Relaxed structures: Mg6ZnAl

The Al and Zn atoms of Mg6ZnAl were arranged in different patterns on the sites that they share. All patterns used one cell of 24 atoms with 6 of these sites, and the atoms and the lattice relaxed.

Mg6ZnAl (Cmmm), P4/mmm order, relaxed in r2SCAN (VASP):
{"group": "Cmmm", "cell": {"a": 6.067, "b": 6.127, "c": 8.659}, "sites": [["Al", "2c", 0, 0.5, 0.5], ["Mg", "2a", 0, 0, 0], ["Mg", "2d", 0, 0, 0.5], ["Mg", "8m", 0.25, 0.25, 0.2479], ["Zn", "2b", 0, 0.5, 0]]}

Mg6ZnAl (Cmmm), Cmmm order, relaxed in PBEsol (VASP):
{"group": "Cmmm", "cell": {"a": 6.121, "b": 18.288, "c": 8.654}, "sites": [["Al", "2b", 0, 0.5, 0], ["Al", "4j", 0, 0.1672, 0.5], ["Mg", "2a", 0, 0, 0], ["Mg", "2d", 0, 0, 0.5], ["Mg", "4i", 0, 0.3327, 0], ["Mg", "4j", 0, 0.3342, 0.5], ["Mg", "8m", 0.25, 0.25, 0.2475], ["Mg", "16r", 0.25, 0.4167, 0.2501], ["Zn", "2c", 0, 0.5, 0.5], ["Zn", "4i", 0, 0.1666, 0]]}

Mg6ZnAl (Amm2), relaxed in r2SCAN (VASP):
{"group": "Amm2", "cell": {"a": 8.608, "b": 6.136, "c": 18.276}, "sites": [["Al", "2a", 0, 0, 0.4994], ["Al", "2b", 0.5, 0, 0.1668], ["Al", "2b", 0.5, 0, 0.5003], ["Mg", "2a", 0, 0, 0.3327], ["Mg", "2a", 0, 0, 0.6674], ["Mg", "2a", 0, 0, 0.9997], ["Mg", "2b", 0.5, 0, 0.3333], ["Mg", "2b", 0.5, 0, 0.6674], ["Mg", "2b", 0.5, 0, 0.9995], ["Mg", "8f", 0.2487, 0.2494, 0.0836], ["Mg", "8f", 0.2492, 0.2495, 0.7503], ["Mg", "8f", 0.2504, 0.2488, 0.9162], ["Zn", "2a", 0, 0, 0.1675], ["Zn", "2a", 0, 0, 0.833], ["Zn", "2b", 0.5, 0, 0.8329]]}

Mg6ZnAl (Amm2), relaxed in PBEsol (VASP):
{"group": "Amm2", "cell": {"a": 8.625, "b": 6.132, "c": 18.314}, "sites": [["Al", "2a", 0, 0, 0.5006], ["Al", "2b", 0.5, 0, 0.4998], ["Al", "2b", 0.5, 0, 0.8332], ["Mg", "2a", 0, 0, 0.0004], ["Mg", "2a", 0, 0, 0.3324], ["Mg", "2a", 0, 0, 0.6674], ["Mg", "2b", 0.5, 0, 0.0006], ["Mg", "2b", 0.5, 0, 0.3324], ["Mg", "2b", 0.5, 0, 0.6668], ["Mg", "8f", 0.2486, 0.2493, 0.9164], ["Mg", "8f", 0.249, 0.2494, 0.2497], ["Mg", "8f", 0.2504, 0.2487, 0.0839], ["Zn", "2a", 0, 0, 0.167], ["Zn", "2a", 0, 0, 0.8326], ["Zn", "2b", 0.5, 0, 0.1669]]}
